Relaxed structures: Cu3Sn

Films of Cu3Sn with (11-20) faces were cut to different thicknesses. Each has the bulk's composition, and bare surfaces. The in-plane lattice was held at the bulk's, and all atoms relaxed.

The (11-20) surface of Cu3Sn (P63/mmc), 5.5 Å film, relaxed in r2SCAN:
16
Lattice="9.5646 0 0 0 4.2554 0 0 0 18.3104" pbc="T T F"
Cu 4.197 1.064 7.089
Cu 5.368 3.192 7.089
Sn 1.687 1.064 7.476
Sn 7.878 3.192 7.476
Cu 6.369 1.064 8.137
Cu 3.196 3.192 8.137
Cu 8.859 1.064 8.778
Cu 0.705 3.192 8.778
Cu 4.077 1.064 9.532
Cu 5.487 3.192 9.532
Cu 1.587 1.064 10.173
Cu 7.978 3.192 10.173
Sn 6.469 1.064 10.834
Sn 3.095 3.192 10.834
Cu 8.979 1.064 11.221
Cu 0.585 3.192 11.221

The (11-20) surface of Cu3Sn (P63/mmc), 5.5 Å film, relaxed in PBEsol:
16
Lattice="9.5131 0 0 0 4.2359 0 0 0 18.3104" pbc="T T F"
Cu 4.166 1.059 7.075
Cu 5.347 3.177 7.075
Sn 1.664 1.059 7.488
Sn 7.849 3.177 7.488
Cu 6.33 1.059 8.128
Cu 3.183 3.177 8.128
Cu 8.806 1.059 8.799
Cu 0.707 3.177 8.799
Cu 4.049 1.059 9.512
Cu 5.464 3.177 9.512
Cu 1.573 1.059 10.182
Cu 7.94 3.177 10.182
Sn 6.421 1.059 10.822
Sn 3.092 3.177 10.822
Cu 8.923 1.059 11.236
Cu 0.59 3.177 11.236

The (11-20) surface of Cu3Sn (P63/mmc), 8.2 Å film, relaxed in r2SCAN:
24
Lattice="9.5646 0 0 0 4.2554 0 0 0 21.0566" pbc="T T F"
Cu 4.135 1.064 6.817
Cu 5.429 3.192 6.817
Sn 1.608 1.064 7.672
Sn 7.956 3.192 7.672
Cu 6.336 1.064 7.831
Cu 3.229 3.192 7.831
Cu 8.852 1.064 9.146
Cu 0.712 3.192 9.146
Cu 4.068 1.064 9.242
Cu 5.497 3.192 9.242
Cu 1.401 1.064 10.528
Sn 6.544 1.064 10.528
Sn 3.02 3.192 10.528
Cu 8.163 3.192 10.528
Cu 4.068 1.064 11.815
Cu 5.497 3.192 11.815
Cu 8.852 1.064 11.911
Cu 0.712 3.192 11.911
Cu 6.336 1.064 13.225
Cu 3.229 3.192 13.225
Sn 1.608 1.064 13.384
Sn 7.956 3.192 13.384
Cu 4.135 1.064 14.239
Cu 5.429 3.192 14.239

The (11-20) surface of Cu3Sn (P63/mmc), 8.2 Å film, relaxed in PBEsol:
24
Lattice="9.5131 0 0 0 4.2359 0 0 0 21.0566" pbc="T T F"
Cu 4.109 1.059 6.825
Cu 5.404 3.177 6.825
Sn 1.58 1.059 7.666
Sn 7.933 3.177 7.666
Cu 6.305 1.059 7.843
Cu 3.208 3.177 7.843
Cu 4.036 1.059 9.243
Cu 8.801 1.059 9.163
Cu 0.712 3.177 9.163
Cu 5.477 3.177 9.243
Cu 1.408 1.059 10.528
Sn 6.496 1.059 10.528
Sn 3.017 3.177 10.528
Cu 8.105 3.177 10.528
Cu 4.036 1.059 11.814
Cu 5.477 3.177 11.814
Cu 8.801 1.059 11.893
Cu 0.712 3.177 11.893
Cu 6.305 1.059 13.214
Cu 3.208 3.177 13.214
Sn 1.58 1.059 13.39
Sn 7.933 3.177 13.39
Cu 4.109 1.059 14.232
Cu 5.404 3.177 14.232

The (11-20) surface of Cu3Sn (P63/mmc), 11.0 Å film, relaxed in r2SCAN:
32
Lattice="9.5646 0 0 0 4.2554 0 0 0 23.8028" pbc="T T F"
Cu 4.149 1.064 6.955
Cu 5.416 3.192 6.955
Sn 1.547 1.064 7.405
Sn 8.017 3.192 7.405
Cu 6.364 1.064 7.999
Cu 3.201 3.192 7.999
Cu 8.816 1.064 8.989
Cu 0.749 3.192 8.989
Cu 4.016 1.064 9.356
Cu 5.548 3.192 9.356
Cu 1.501 1.064 10.21
Cu 8.063 3.192 10.21
Sn 6.41 1.064 10.702
Sn 3.154 3.192 10.702
Cu 8.914 1.064 11.56
Cu 0.651 3.192 11.56
Cu 4.132 1.064 12.242
Cu 5.433 3.192 12.242
Sn 1.628 1.064 13.101
Sn 7.936 3.192 13.101
Cu 6.283 1.064 13.593
Cu 3.281 3.192 13.593
Cu 8.798 1.064 14.447
Cu 0.766 3.192 14.447
Cu 4.033 1.064 14.814
Cu 5.531 3.192 14.814
Cu 1.581 1.064 15.804
Cu 7.983 3.192 15.804
Sn 6.33 1.064 16.397
Sn 3.235 3.192 16.397
Cu 8.931 1.064 16.848
Cu 0.634 3.192 16.848

The (11-20) surface of Cu3Sn (P63/mmc), 11.0 Å film, relaxed in PBEsol:
32
Lattice="9.5131 0 0 0 4.2359 0 0 0 23.8028" pbc="T T F"
Cu 4.119 1.059 6.971
Cu 5.394 3.177 6.971
Sn 1.519 1.059 7.425
Sn 7.994 3.177 7.425
Cu 6.33 1.059 8.01
Cu 3.183 3.177 8.01
Cu 8.761 1.059 9.022
Cu 0.752 3.177 9.022
Cu 3.991 1.059 9.369
Cu 5.522 3.177 9.369
Cu 1.49 1.059 10.231
Cu 8.023 3.177 10.231
Sn 6.379 1.059 10.702
Sn 3.135 3.177 10.702
Cu 8.862 1.059 11.582
Cu 0.651 3.177 11.582
Cu 4.106 1.059 12.221
Cu 5.407 3.177 12.221
Sn 1.622 1.059 13.101
Sn 7.891 3.177 13.101
Cu 6.247 1.059 13.571
Cu 3.266 3.177 13.571
Cu 8.747 1.059 14.434
Cu 0.766 3.177 14.434
Cu 4.005 1.059 14.781
Cu 5.508 3.177 14.781
Cu 1.573 1.059 15.793
Cu 7.94 3.177 15.793
Sn 6.275 1.059 16.378
Sn 3.238 3.177 16.378
Cu 8.876 1.059 16.832
Cu 0.637 3.177 16.832

The (11-20) surface of Cu3Sn (P63/mmc), 13.7 Å film, relaxed in r2SCAN:
40
Lattice="9.5646 0 0 0 4.2554 0 0 0 26.549" pbc="T T F"
Cu 4.134 1.064 6.848
Cu 5.43 3.192 6.848
Sn 1.571 1.064 7.511
Sn 7.994 3.192 7.511
Cu 6.322 1.064 7.899
Cu 3.243 3.192 7.899
Cu 8.816 1.064 9.041
Cu 0.749 3.192 9.041
Cu 4.024 1.064 9.295
Cu 5.541 3.192 9.295
Cu 1.444 1.064 10.338
Cu 8.121 3.192 10.338
Sn 6.466 1.064 10.561
Sn 3.098 3.192 10.561
Cu 8.861 1.064 11.709
Cu 0.703 3.192 11.709
Cu 4.064 1.064 12.034
Cu 5.501 3.192 12.034
Sn 1.533 1.064 13.275
Cu 6.328 1.064 13.275
Cu 3.237 3.192 13.275
Sn 8.031 3.192 13.275
Cu 4.064 1.064 14.515
Cu 5.501 3.192 14.515
Cu 8.861 1.064 14.84
Cu 0.703 3.192 14.84
Sn 6.466 1.064 15.988
Sn 3.098 3.192 15.988
Cu 1.444 1.064 16.211
Cu 8.121 3.192 16.211
Cu 4.024 1.064 17.254
Cu 5.541 3.192 17.254
Cu 8.816 1.064 17.508
Cu 0.749 3.192 17.508
Cu 6.322 1.064 18.65
Cu 3.243 3.192 18.65
Sn 1.571 1.064 19.038
Sn 7.994 3.192 19.038
Cu 4.134 1.064 19.701
Cu 5.43 3.192 19.701

The (11-20) surface of Cu3Sn (P63/mmc), 13.7 Å film, relaxed in PBEsol:
40
Lattice="9.5131 0 0 0 4.2359 0 0 0 26.549" pbc="T T F"
Cu 4.108 1.059 6.877
Cu 5.405 3.177 6.877
Sn 1.544 1.059 7.536
Sn 7.969 3.177 7.536
Cu 6.293 1.059 7.924
Cu 3.22 3.177 7.924
Cu 8.765 1.059 9.082
Cu 0.748 3.177 9.082
Cu 3.998 1.059 9.315
Cu 5.515 3.177 9.315
Cu 1.441 1.059 10.365
Cu 8.072 3.177 10.365
Sn 6.427 1.059 10.577
Sn 3.086 3.177 10.577
Cu 8.812 1.059 11.729
Cu 0.702 3.177 11.729
Cu 4.038 1.059 12.036
Cu 5.475 3.177 12.036
Sn 1.532 1.059 13.275
Cu 6.29 1.059 13.275
Cu 3.223 3.177 13.275
Sn 7.981 3.177 13.275
Cu 4.038 1.059 14.513
Cu 5.475 3.177 14.513
Cu 8.812 1.059 14.82
Cu 0.702 3.177 14.82
Sn 6.427 1.059 15.972
Sn 3.086 3.177 15.972
Cu 1.441 1.059 16.184
Cu 8.072 3.177 16.184
Cu 3.998 1.059 17.234
Cu 5.515 3.177 17.234
Cu 8.765 1.059 17.467
Cu 0.748 3.177 17.467
Cu 6.293 1.059 18.625
Cu 3.22 3.177 18.625
Sn 1.544 1.059 19.013
Sn 7.969 3.177 19.013
Cu 4.108 1.059 19.672
Cu 5.405 3.177 19.672
